Relaxed structures: BiSbSeTe2

Sheets with different numbers of (100) layers were taken from layered BiSbSeTe2, stacked as in the bulk. Indices refer to the conventional cell of the ordered crystal (C2/m). On the hexagonal axes of the simpler crystal in which Sb and Bi aren't told apart, (100) is of the type {0001}. Each sheet stands free in vacuum, and its atoms and in-plane lattice relaxed.

BiSbSeTe2 (C2/m), relaxed in PBE+D3(BJ) (VASP):
{"group": "C2/m", "cell": {"a": 19.849, "b": 4.241, "c": 7.362, "beta": 97.02}, "sites": [["Bi", "4i", 0.0917, 0, 0.1978], ["Sb", "4i", 0.0909, 0.5, 0.6955], ["Se", "2b", 0, 0.5, 0], ["Se", "2c", 0, 0, 0.5], ["Te", "4i", 0.1802, 0, 0.8846], ["Te", "4i", 0.1811, 0.5, 0.4022]]}
